Relaxed structures: HfPd

Biaxial strain was applied to HfPd in the (110) plane. Positive strain is tensile. The atoms and the rest of the lattice relaxed, so that the only stress is the imposed one.

HfPd (P4/nmm), -3% biaxial strain in the (110) plane, relaxed in r2SCAN (our DFT code):
{"group": "Cmme", "cell": {"a": 4.667, "b": 4.919, "c": 6.09}, "sites": [["Hf", "4g", 0, 0.25, 0.1574], ["Pd", "4g", 0, 0.25, 0.6298]]}

HfPd (P4/nmm), -3% biaxial strain in the (110) plane, relaxed in PBEsol (Quantum ESPRESSO):
{"group": "Cmme", "cell": {"a": 4.641, "b": 4.888, "c": 5.998}, "sites": [["Hf", "4g", 0, 0.25, 0.1567], ["Pd", "4g", 0, 0.25, 0.6303]]}

HfPd (P4/nmm), -3% biaxial strain in the (110) plane, relaxed in HSE06 (our DFT code):
{"group": "Cmme", "cell": {"a": 4.667, "b": 4.919, "c": 6.148}, "sites": [["Hf", "4g", 0, 0.25, 0.1588], ["Pd", "4g", 0, 0.25, 0.6288]]}

HfPd (P4/nmm), -1.5% biaxial strain in the (110) plane, relaxed in r2SCAN (our DFT code):
{"group": "Cmme", "cell": {"a": 4.739, "b": 4.864, "c": 6.184}, "sites": [["Hf", "4g", 0, 0.25, 0.158], ["Pd", "4g", 0, 0.25, 0.6297]]}

HfPd (P4/nmm), -1.5% biaxial strain in the (110) plane, relaxed in PBEsol (Quantum ESPRESSO):
{"group": "Cmme", "cell": {"a": 4.713, "b": 4.837, "c": 6.091}, "sites": [["Hf", "4g", 0, 0.25, 0.1576], ["Pd", "4g", 0, 0.25, 0.6303]]}

HfPd (P4/nmm), -1.5% biaxial strain in the (110) plane, relaxed in HSE06 (our DFT code):
{"group": "Cmme", "cell": {"a": 4.739, "b": 4.866, "c": 6.243}, "sites": [["Hf", "4g", 0, 0.25, 0.1592], ["Pd", "4g", 0, 0.25, 0.6287]]}

HfPd (P4/nmm), +1.5% biaxial strain in the (110) plane, relaxed in r2SCAN (our DFT code):
{"group": "Cmme", "cell": {"a": 4.761, "b": 4.883, "c": 6.372}, "sites": [["Hf", "4g", 0, 0.25, 0.8413], ["Pd", "4g", 0, 0.25, 0.3698]]}

HfPd (P4/nmm), +1.5% biaxial strain in the (110) plane, relaxed in PBEsol (Quantum ESPRESSO):
{"group": "Cmme", "cell": {"a": 4.736, "b": 4.856, "c": 6.276}, "sites": [["Hf", "4g", 0, 0.25, 0.8413], ["Pd", "4g", 0, 0.25, 0.3694]]}

HfPd (P4/nmm), +1.5% biaxial strain in the (110) plane, relaxed in HSE06 (our DFT code):
{"group": "Cmme", "cell": {"a": 4.763, "b": 4.883, "c": 6.433}, "sites": [["Hf", "4g", 0, 0.25, 0.8406], ["Pd", "4g", 0, 0.25, 0.3707]]}

HfPd (P4/nmm), +3% biaxial strain in the (110) plane, relaxed in r2SCAN (our DFT code):
{"group": "Cmme", "cell": {"a": 4.713, "b": 4.955, "c": 6.467}, "sites": [["Hf", "4g", 0, 0.25, 0.841], ["Pd", "4g", 0, 0.25, 0.3691]]}

HfPd (P4/nmm), +3% biaxial strain in the (110) plane, relaxed in PBEsol (Quantum ESPRESSO):
{"group": "Cmme", "cell": {"a": 4.688, "b": 4.928, "c": 6.369}, "sites": [["Hf", "4g", 0, 0.25, 0.841], ["Pd", "4g", 0, 0.25, 0.3689]]}

HfPd (P4/nmm), +3% biaxial strain in the (110) plane, relaxed in HSE06 (our DFT code):
{"group": "Cmme", "cell": {"a": 4.718, "b": 4.955, "c": 6.528}, "sites": [["Hf", "4g", 0, 0.25, 0.8405], ["Pd", "4g", 0, 0.25, 0.3696]]}

HfPd (P4/nmm), +3% biaxial strain in the (110) plane, other dimensions held, relaxed in r2SCAN (our DFT code):
{"group": "Cmme", "cell": {"a": 4.811, "b": 4.955, "c": 6.467}, "sites": [["Hf", "4g", 0, 0.25, 0.8397], ["Pd", "4g", 0, 0.25, 0.3679]]}

HfPd (P4/nmm), +3% biaxial strain in the (110) plane, other dimensions held, relaxed in PBEsol (Quantum ESPRESSO):
{"group": "Cmme", "cell": {"a": 4.785, "b": 4.928, "c": 6.369}, "sites": [["Hf", "4g", 0, 0.25, 0.8395], ["Pd", "4g", 0, 0.25, 0.3677]]}

HfPd (P4/nmm), +3% biaxial strain in the (110) plane, other dimensions held, relaxed in HSE06 (our DFT code):
{"group": "Cmme", "cell": {"a": 4.811, "b": 4.955, "c": 6.528}, "sites": [["Hf", "4g", 0, 0.25, 0.8398], ["Pd", "4g", 0, 0.25, 0.3686]]}
